Relaxed structures: HfTiSe2Te2

In HfTiSe2Te2 at 1.5 GPa, every Ti atom was replaced by V, Sn or W. Each began in the structure of HfTiSe2Te2, and the atoms and the lattice relaxed at 1.5 GPa within its symmetry.

HfVSe2Te2 (P3m1), at 1.5 GPa, spin-polarized, relaxed in r2SCAN+rVV10 (VASP):
{"group": "P3m1", "cell": {"a": 3.7, "c": 12.546}, "sites": [["Hf", "1a", 0, 0, 0.0217], ["Se", "1b", "1/3", "2/3", 0.1435], ["Se", "1c", "2/3", "1/3", 0.3724], ["Te", "1b", "1/3", "2/3", 0.6156], ["Te", "1c", "2/3", "1/3", 0.8706], ["V", "1a", 0, 0, 0.4762]]}

HfVSe2Te2 (P3m1), at 1.5 GPa, spin-polarized, relaxed in rev-vdW-DF2 (VASP):
{"group": "P3m1", "cell": {"a": 3.658, "c": 12.425}, "sites": [["Hf", "1a", 0, 0, 0.0204], ["Se", "1b", "1/3", "2/3", 0.1473], ["Se", "1c", "2/3", "1/3", 0.3704], ["Te", "1b", "1/3", "2/3", 0.6186], ["Te", "1c", "2/3", "1/3", 0.8652], ["V", "1a", 0, 0, 0.4783]]}

HfSnSe2Te2 (P3m1), at 1.5 GPa, relaxed in r2SCAN+rVV10 (VASP):
{"group": "P3m1", "cell": {"a": 3.884, "c": 12.676}, "sites": [["Hf", "1a", 0, 0, 0.02], ["Se", "1b", "1/3", "2/3", 0.1335], ["Se", "1c", "2/3", "1/3", 0.3601], ["Sn", "1a", 0, 0, 0.4831], ["Te", "1b", "1/3", "2/3", 0.6262], ["Te", "1c", "2/3", "1/3", 0.8769]]}

HfSnSe2Te2 (P3m1), at 1.5 GPa, relaxed in rev-vdW-DF2 (VASP):
{"group": "P3m1", "cell": {"a": 3.861, "c": 12.656}, "sites": [["Hf", "1a", 0, 0, 0.02], ["Se", "1b", "1/3", "2/3", 0.1363], ["Se", "1c", "2/3", "1/3", 0.356], ["Sn", "1a", 0, 0, 0.4817], ["Te", "1b", "1/3", "2/3", 0.6314], ["Te", "1c", "2/3", "1/3", 0.8745]]}

HfWSe2Te2 (P3m1), at 1.5 GPa, relaxed in r2SCAN+rVV10 (VASP):
{"group": "P3m1", "cell": {"a": 3.636, "c": 12.808}, "sites": [["Hf", "1a", 0, 0, 0.0212], ["Se", "1b", "1/3", "2/3", 0.1433], ["Se", "1c", "2/3", "1/3", 0.3648], ["Te", "1b", "1/3", "2/3", 0.6193], ["Te", "1c", "2/3", "1/3", 0.8714], ["W", "1a", 0, 0, 0.4799]]}

HfWSe2Te2 (P3m1), at 1.5 GPa, relaxed in rev-vdW-DF2 (VASP):
{"group": "P3m1", "cell": {"a": 3.608, "c": 12.756}, "sites": [["Hf", "1a", 0, 0, 0.0207], ["Se", "1b", "1/3", "2/3", 0.1462], ["Se", "1c", "2/3", "1/3", 0.3618], ["Te", "1b", "1/3", "2/3", 0.6228], ["Te", "1c", "2/3", "1/3", 0.8681], ["W", "1a", 0, 0, 0.4803]]}
